Relaxed structures: PbSnRu2O6

One point defect at a time was put into PbSnRu2O6: Ru vacancy (site 1 of 2); Ru vacancy (site 2 of 2). The perfect cell has 30 atoms. Its lattice was held, and the atoms relaxed.

A neutral Ru vacancy (site 1 of 2) in PbSnRu2O6 (R3), 30-atom cell, spin-polarized, relaxed in r2SCAN (doubtful: a reported test of magnetic order or of stability may not show what is said of it):
29
Lattice="2.7398 -4.7454 0 2.7398 4.7454 0 0 0 14.166" pbc="T T T"
Sn 0 0 0.4
Ru 2.74 1.582 0.422
O 3.868 0.562 1.699
O 1.292 1.115 1.699
O 3.059 3.069 1.699
Pb 2.74 -1.582 2.225
Sn 2.74 1.582 3.415
O 1.829 -2.893 4.22
O 4.331 -1.715 4.22
O 2.06 -0.137 4.22
Ru 2.74 -1.582 5.545
Pb 0 0 5.712
O 3.729 -2.754 6.963
O 1.23 -1.853 6.963
O 3.26 -0.139 6.963
Ru 2.74 1.582 7.887
Sn 2.74 -1.582 8.508
O 1.766 0.199 9.11
O 4.424 1.43 9.11
O 2.029 3.116 9.11
Ru 0 0 10.235
O 3.184 -3.144 11.296
O 1.164 -1.186 11.296
O 3.87 -0.416 11.296
Pb 2.74 1.582 11.266
Ru 2.74 -1.582 12.431
O 1.83 -3.045 13.64
O 4.462 -1.638 13.64
O 1.927 -0.062 13.64

A neutral Ru vacancy (site 1 of 2) in PbSnRu2O6 (R3), 30-atom cell, spin-polarized, relaxed in PBEsol (doubtful):
29
Lattice="2.7907 -4.8336 0 2.7907 4.8336 0 0 0 13.1424" pbc="T T T"
Ru 2.791 1.611 0.319
Sn 0 0 0.392
O 3.874 0.535 1.585
O 1.316 1.211 1.585
O 3.181 3.088 1.585
Pb 2.791 -1.611 1.887
Sn 2.791 1.611 3.274
O 1.928 -2.975 3.958
O 4.403 -1.677 3.958
O 2.041 -0.182 3.958
Ru 2.791 -1.611 5.16
Pb 0 0 5.476
O 3.779 -2.81 6.443
O 1.259 -1.868 6.443
O 3.335 -0.156 6.443
Ru 2.791 1.611 7.256
Sn 2.791 -1.611 8.159
O 1.746 0.299 8.431
O 4.449 1.363 8.431
O 2.176 3.172 8.431
Ru 0 0 9.45
O 3.275 -3.156 10.379
O 1.211 -1.258 10.379
O 3.887 -0.419 10.379
Pb 2.791 1.611 10.434
Ru 2.791 -1.611 11.521
O 1.892 -2.998 12.675
O 4.441 -1.697 12.675
O 2.04 -0.139 12.675

A neutral Ru vacancy (site 2 of 2) in PbSnRu2O6 (R3), 30-atom cell, spin-polarized, relaxed in r2SCAN (doubtful: a reported test of magnetic order or of stability may not show what is said of it):
29
Lattice="2.7398 -4.7454 0 2.7398 4.7454 0 0 0 14.166" pbc="T T T"
Ru 2.74 1.582 0.749
Pb 2.74 -1.582 1.919
O 3.871 0.415 1.883
O 1.164 1.185 1.883
O 3.184 3.145 1.883
Ru 0 0 2.945
O 2.029 -3.117 4.07
O 4.425 -1.43 4.07
O 1.766 -0.198 4.07
Sn 2.74 1.582 4.673
Ru 2.74 -1.582 5.295
O 3.26 0.139 6.218
O 1.23 1.853 6.218
O 3.729 2.754 6.218
Pb 0 0 7.47
Ru 2.74 1.582 7.636
O 2.06 0.137 8.962
O 4.331 1.715 8.962
O 1.829 2.893 8.962
Sn 2.74 -1.582 9.766
Pb 2.74 1.582 10.957
O 3.059 -3.07 11.482
O 1.291 -1.114 11.482
O 3.869 -0.561 11.482
Ru 2.74 -1.582 12.758
Sn 0 0 12.781
O 1.928 0.06 13.708
O 4.463 1.64 13.708
O 1.828 3.045 13.708

A neutral Ru vacancy (site 2 of 2) in PbSnRu2O6 (R3), 30-atom cell, spin-polarized, relaxed in PBEsol (doubtful):
29
Lattice="2.7907 -4.8336 0 2.7907 4.8336 0 0 0 13.1424" pbc="T T T"
Ru 2.791 1.611 0.709
Pb 2.791 -1.611 1.795
O 3.888 0.418 1.846
O 1.209 1.257 1.846
O 3.275 3.158 1.846
Ru 0 0 2.778
O 2.175 -3.171 3.797
O 4.45 -1.365 3.797
O 1.747 -0.298 3.797
Sn 2.791 1.611 4.076
Ru 2.791 -1.611 4.973
O 3.334 0.156 5.787
O 1.259 1.868 5.787
O 3.779 2.81 5.787
Pb 0 0 6.754
Ru 2.791 1.611 7.071
O 2.039 0.182 8.27
O 4.404 1.675 8.27
O 1.929 2.976 8.27
Sn 2.791 -1.611 8.955
Pb 2.791 1.611 10.344
O 3.181 -3.088 10.644
O 1.317 -1.211 10.644
O 3.875 -0.535 10.644
Sn 0 0 11.837
Ru 2.791 -1.611 11.908
O 2.041 0.14 12.696
O 4.44 1.698 12.696
O 1.891 2.996 12.696
